Relaxed structures: CrPt3

In CrPt3, one Cr atom in 8 was replaced by Li, Al or As. All runs used one cell of 32 atoms, in which the atoms and the lattice relaxed.

Li substituting for Cr in CrPt3 (Pm-3m), 1 in 8, spin-polarized, relaxed in r2SCAN:
{"group": "Pm-3m", "cell": {"a": 7.778}, "sites": [["Cr", "1b", 0.5, 0.5, 0.5], ["Cr", "3c", 0, 0.5, 0.5], ["Cr", "3d", 0, 0, 0.5], ["Li", "1a", 0, 0, 0], ["Pt", "12i", 0, 0.2498, 0.2498], ["Pt", "12j", 0.2496, 0.2496, 0.5]]}

Li substituting for Cr in CrPt3 (Pm-3m), 1 in 8, spin-polarized, relaxed in PBEsol:
{"group": "Pm-3m", "cell": {"a": 7.71}, "sites": [["Cr", "1b", 0.5, 0.5, 0.5], ["Cr", "3c", 0, 0.5, 0.5], ["Cr", "3d", 0, 0, 0.5], ["Li", "1a", 0, 0, 0], ["Pt", "12i", 0, 0.2509, 0.2509], ["Pt", "12j", 0.2499, 0.2499, 0.5]]}

Li substituting for Cr in CrPt3 (Pm-3m), 1 in 8, spin-polarized, relaxed in HSE06:
{"group": "Pm-3m", "cell": {"a": 7.785}, "sites": [["Cr", "1b", 0.5, 0.5, 0.5], ["Cr", "3c", 0, 0.5, 0.5], ["Cr", "3d", 0, 0, 0.5], ["Li", "1a", 0, 0, 0], ["Pt", "12i", 0, 0.2501, 0.2501], ["Pt", "12j", 0.2508, 0.2508, 0.5]]}

Al substituting for Cr in CrPt3 (Pm-3m), 1 in 8, spin-polarized, relaxed in r2SCAN:
{"group": "Pm-3m", "cell": {"a": 7.791}, "sites": [["Al", "1a", 0, 0, 0], ["Cr", "1b", 0.5, 0.5, 0.5], ["Cr", "3c", 0, 0.5, 0.5], ["Cr", "3d", 0, 0, 0.5], ["Pt", "12i", 0, 0.249, 0.249], ["Pt", "12j", 0.2496, 0.2496, 0.5]]}

Al substituting for Cr in CrPt3 (Pm-3m), 1 in 8, spin-polarized, relaxed in PBEsol:
{"group": "Pm-3m", "cell": {"a": 7.728}, "sites": [["Al", "1a", 0, 0, 0], ["Cr", "1b", 0.5, 0.5, 0.5], ["Cr", "3c", 0, 0.5, 0.5], ["Cr", "3d", 0, 0, 0.5], ["Pt", "12i", 0, 0.2506, 0.2506], ["Pt", "12j", 0.2501, 0.2501, 0.5]]}

Al substituting for Cr in CrPt3 (Pm-3m), 1 in 8, spin-polarized, relaxed in HSE06:
{"group": "Pm-3m", "cell": {"a": 7.792}, "sites": [["Al", "1a", 0, 0, 0], ["Cr", "1b", 0.5, 0.5, 0.5], ["Cr", "3c", 0, 0.5, 0.5], ["Cr", "3d", 0, 0, 0.5], ["Pt", "12i", 0, 0.2482, 0.2482], ["Pt", "12j", 0.2503, 0.2503, 0.5]]}

As substituting for Cr in CrPt3 (Pm-3m), 1 in 8, spin-polarized, relaxed in r2SCAN:
{"group": "Pm-3m", "cell": {"a": 7.812}, "sites": [["As", "1a", 0, 0, 0], ["Cr", "1b", 0.5, 0.5, 0.5], ["Cr", "3c", 0, 0.5, 0.5], ["Cr", "3d", 0, 0, 0.5], ["Pt", "12i", 0, 0.2522, 0.2522], ["Pt", "12j", 0.2505, 0.2505, 0.5]]}

As substituting for Cr in CrPt3 (Pm-3m), 1 in 8, spin-polarized, relaxed in PBEsol:
{"group": "Pm-3m", "cell": {"a": 7.747}, "sites": [["As", "1a", 0, 0, 0], ["Cr", "1b", 0.5, 0.5, 0.5], ["Cr", "3c", 0, 0.5, 0.5], ["Cr", "3d", 0, 0, 0.5], ["Pt", "12i", 0, 0.2531, 0.2531], ["Pt", "12j", 0.2507, 0.2507, 0.5]]}

As substituting for Cr in CrPt3 (Pm-3m), 1 in 8, spin-polarized, relaxed in HSE06 (doubtful: the run may have ended in a false, metastable or unconverged electronic or spin state):
{"group": "Pm-3m", "cell": {"a": 7.809}, "sites": [["As", "1a", 0, 0, 0], ["Cr", "1b", 0.5, 0.5, 0.5], ["Cr", "3c", 0, 0.5, 0.5], ["Cr", "3d", 0, 0, 0.5], ["Pt", "12i", 0, 0.2505, 0.2505], ["Pt", "12j", 0.2507, 0.2507, 0.5]]}
